Relaxed structures: Pb2Sn4SSe5

A uniaxial stress strained Pb2Sn4SSe5 along [001]. Positive strain is tensile. Indices refer to the conventional cell of the ordered crystal (Cm). On the hexagonal axes of the simpler crystal in which S and Se aren't told apart, [001] is of the type <10-10>. The atoms and the rest of the lattice relaxed, so that the only stress is the imposed one.

Pb2Sn4SSe5 (Cm), relaxed in PBE (VASP):
{"group": "Cm", "cell": {"a": 22.337, "b": 4.299, "c": 7.504, "beta": 109.59}, "sites": [["Pb", "2a", 0.0002, 0.5, 0.5039], ["Pb", "2a", 0.4966, 0.5, 0.0067], ["S", "2a", 0.412, 0, 0.0645], ["Se", "2a", 0.0837, 0.5, 0.9089], ["Se", "2a", 0.0868, 0, 0.4082], ["Se", "2a", 0.2497, 0.5, 0.7432], ["Se", "2a", 0.2513, 0, 0.2387], ["Se", "2a", 0.4135, 0.5, 0.5712], ["Sn", "2a", 0.168, 0, 0.8472], ["Sn", "2a", 0.1693, 0.5, 0.3447], ["Sn", "2a", 0.3337, 0.5, 0.1722], ["Sn", "2a", 0.3352, 0, 0.6905]]}

Pb2Sn4SSe5 (Cm), relaxed in SCAN (VASP):
{"group": "Cm", "cell": {"a": 21.976, "b": 4.245, "c": 7.624, "beta": 109.01}, "sites": [["Pb", "2a", 0.002, 0.5, 0.5091], ["Pb", "2a", 0.0055, 0, 0.0169], ["S", "2a", 0.0847, 0.5, 0.2253], ["Se", "2a", 0.0839, 0, 0.7339], ["Se", "2a", 0.2472, 0.5, 0.7265], ["Se", "2a", 0.2478, 0, 0.2368], ["Se", "2a", 0.4117, 0.5, 0.2252], ["Se", "2a", 0.4146, 0, 0.7305], ["Sn", "2a", 0.1663, 0.5, 0.0315], ["Sn", "2a", 0.169, 0, 0.5197], ["Sn", "2a", 0.3328, 0, 0.0219], ["Sn", "2a", 0.3344, 0.5, 0.5227]]}

Pb2Sn4SSe5 (Cm), -0.5% uniaxial strain along [001], relaxed in r2SCAN (VASP):
{"group": "Cm", "cell": {"a": 22.146, "b": 4.267, "c": 7.517, "beta": 109.18}, "sites": [["Pb", "2a", 0.4946, 0.5, 0.9841], ["Pb", "2a", 0.4983, 0, 0.4933], ["S", "2a", 0.4144, 0, 0.7688], ["Se", "2a", 0.0854, 0.5, 0.2655], ["Se", "2a", 0.0886, 0, 0.7711], ["Se", "2a", 0.2517, 0.5, 0.7605], ["Se", "2a", 0.2529, 0, 0.2697], ["Se", "2a", 0.4155, 0.5, 0.2614], ["Sn", "2a", 0.1661, 0, 0.4824], ["Sn", "2a", 0.1675, 0.5, 0.9848], ["Sn", "2a", 0.3312, 0.5, 0.4854], ["Sn", "2a", 0.3338, 0, 0.973]]}

Pb2Sn4SSe5 (Cm), -0.5% uniaxial strain along [001], relaxed in PBE (VASP):
{"group": "Cm", "cell": {"a": 22.336, "b": 4.302, "c": 7.466, "beta": 109.32}, "sites": [["Pb", "2a", 0.0006, 0.5, 0.5032], ["Pb", "2a", 0.4971, 0.5, 0.0065], ["S", "2a", 0.4114, 0, 0.0657], ["Se", "2a", 0.0832, 0.5, 0.9098], ["Se", "2a", 0.0865, 0, 0.4095], ["Se", "2a", 0.2492, 0.5, 0.7437], ["Se", "2a", 0.251, 0, 0.2398], ["Se", "2a", 0.4131, 0.5, 0.5721], ["Sn", "2a", 0.1684, 0, 0.8462], ["Sn", "2a", 0.1697, 0.5, 0.3434], ["Sn", "2a", 0.3343, 0.5, 0.171], ["Sn", "2a", 0.3355, 0, 0.689]]}

Pb2Sn4SSe5 (Cm), -1% uniaxial strain along [001], relaxed in r2SCAN (VASP):
{"group": "Cm", "cell": {"a": 22.181, "b": 4.27, "c": 7.479, "beta": 109.2}, "sites": [["Pb", "2a", 0.0017, 0.5, 0.5058], ["Pb", "2a", 0.0054, 0, 0.0158], ["S", "2a", 0.0858, 0.5, 0.2326], ["Se", "2a", 0.0845, 0, 0.7394], ["Se", "2a", 0.2471, 0.5, 0.7314], ["Se", "2a", 0.2483, 0, 0.2401], ["Se", "2a", 0.4113, 0.5, 0.2299], ["Se", "2a", 0.4146, 0, 0.7355], ["Sn", "2a", 0.1662, 0.5, 0.0258], ["Sn", "2a", 0.1688, 0, 0.5134], ["Sn", "2a", 0.3325, 0, 0.0137], ["Sn", "2a", 0.3339, 0.5, 0.5166]]}

Pb2Sn4SSe5 (Cm), -1% uniaxial strain along [001], relaxed in PBE (VASP):
{"group": "Cm", "cell": {"a": 22.351, "b": 4.304, "c": 7.428, "beta": 109.01}, "sites": [["Pb", "2a", 0.0015, 0.5, 0.5028], ["Pb", "2a", 0.4982, 0.5, 0.0065], ["S", "2a", 0.4102, 0, 0.067], ["Se", "2a", 0.0824, 0.5, 0.9108], ["Se", "2a", 0.0857, 0, 0.4108], ["Se", "2a", 0.2483, 0.5, 0.7443], ["Se", "2a", 0.2502, 0, 0.241], ["Se", "2a", 0.4123, 0.5, 0.5731], ["Sn", "2a", 0.1692, 0, 0.845], ["Sn", "2a", 0.1706, 0.5, 0.3419], ["Sn", "2a", 0.3353, 0.5, 0.1696], ["Sn", "2a", 0.3361, 0, 0.6872]]}

Pb2Sn4SSe5 (Cm), -1.5% uniaxial strain along [001], relaxed in r2SCAN (VASP) (doubtful: the cell's symmetry or starting geometry may have kept it from a lower structure):
{"group": "Cm", "cell": {"a": 22.22, "b": 4.278, "c": 7.441, "beta": 109.55}, "sites": [["Pb", "2a", 0.4963, 0.5, 0.0062], ["Pb", "2a", 0.4998, 0, 0.504], ["S", "2a", 0.4124, 0, 0.0608], ["Se", "2a", 0.0838, 0.5, 0.906], ["Se", "2a", 0.0874, 0, 0.4064], ["Se", "2a", 0.25, 0.5, 0.7423], ["Se", "2a", 0.2517, 0, 0.2364], ["Se", "2a", 0.414, 0.5, 0.5696], ["Sn", "2a", 0.1677, 0, 0.8495], ["Sn", "2a", 0.1689, 0.5, 0.349], ["Sn", "2a", 0.3329, 0.5, 0.176], ["Sn", "2a", 0.3351, 0, 0.6938]]}

Pb2Sn4SSe5 (Cm), -1.5% uniaxial strain along [001], relaxed in PBE (VASP):
{"group": "Cm", "cell": {"a": 22.413, "b": 4.305, "c": 7.391, "beta": 108.76}, "sites": [["Pb", "2a", 0.0022, 0.5, 0.502], ["Pb", "2a", 0.4993, 0.5, 0.0061], ["S", "2a", 0.409, 0, 0.0688], ["Se", "2a", 0.0816, 0.5, 0.9122], ["Se", "2a", 0.085, 0, 0.4127], ["Se", "2a", 0.2475, 0.5, 0.7452], ["Se", "2a", 0.2493, 0, 0.2427], ["Se", "2a", 0.4115, 0.5, 0.5745], ["Sn", "2a", 0.1701, 0, 0.8434], ["Sn", "2a", 0.1714, 0.5, 0.34], ["Sn", "2a", 0.3364, 0.5, 0.1677], ["Sn", "2a", 0.3366, 0, 0.6848]]}

Pb2Sn4SSe5 (Cm), -1.5% uniaxial strain along [001], relaxed in SCAN (VASP):
{"group": "Cm", "cell": {"a": 22.076, "b": 4.253, "c": 7.51, "beta": 109.01}, "sites": [["Pb", "2a", 0.4943, 0.5, 0.9835], ["Pb", "2a", 0.4979, 0, 0.4927], ["S", "2a", 0.4153, 0, 0.7721], ["Se", "2a", 0.0856, 0.5, 0.2674], ["Se", "2a", 0.0885, 0, 0.773], ["Se", "2a", 0.2522, 0.5, 0.7622], ["Se", "2a", 0.2531, 0, 0.2712], ["Se", "2a", 0.4161, 0.5, 0.2643], ["Sn", "2a", 0.1656, 0, 0.4794], ["Sn", "2a", 0.167, 0.5, 0.9811], ["Sn", "2a", 0.3308, 0.5, 0.4825], ["Sn", "2a", 0.3337, 0, 0.9707]]}

Pb2Sn4SSe5 (Cm), -1.5% uniaxial strain along [001], other dimensions held, relaxed in r2SCAN (VASP):
{"group": "Cm", "cell": {"a": 22.073, "b": 4.265, "c": 7.442, "beta": 108.97}, "sites": [["Pb", "2a", 0.4944, 0.5, 0.9842], ["Pb", "2a", 0.4978, 0, 0.4957], ["S", "2a", 0.4145, 0, 0.7654], ["Se", "2a", 0.0858, 0.5, 0.2636], ["Se", "2a", 0.089, 0, 0.7688], ["Se", "2a", 0.2519, 0.5, 0.7594], ["Se", "2a", 0.2533, 0, 0.2668], ["Se", "2a", 0.4157, 0.5, 0.2596], ["Sn", "2a", 0.1658, 0, 0.4843], ["Sn", "2a", 0.1673, 0.5, 0.9883], ["Sn", "2a", 0.3311, 0.5, 0.4879], ["Sn", "2a", 0.3333, 0, 0.9758]]}

Pb2Sn4SSe5 (Cm), -1.5% uniaxial strain along [001], other dimensions held, relaxed in PBE (VASP):
{"group": "Cm", "cell": {"a": 22.297, "b": 4.299, "c": 7.391, "beta": 109.3}, "sites": [["Pb", "2a", 0.0001, 0.5, 0.4989], ["Pb", "2a", 0.497, 0.5, 0.005], ["S", "2a", 0.4116, 0, 0.0704], ["Se", "2a", 0.0835, 0.5, 0.9128], ["Se", "2a", 0.0869, 0, 0.4138], ["Se", "2a", 0.2493, 0.5, 0.7463], ["Se", "2a", 0.2514, 0, 0.2445], ["Se", "2a", 0.4132, 0.5, 0.5753], ["Sn", "2a", 0.168, 0, 0.8427], ["Sn", "2a", 0.1697, 0.5, 0.3391], ["Sn", "2a", 0.3345, 0.5, 0.1677], ["Sn", "2a", 0.3348, 0, 0.6835]]}
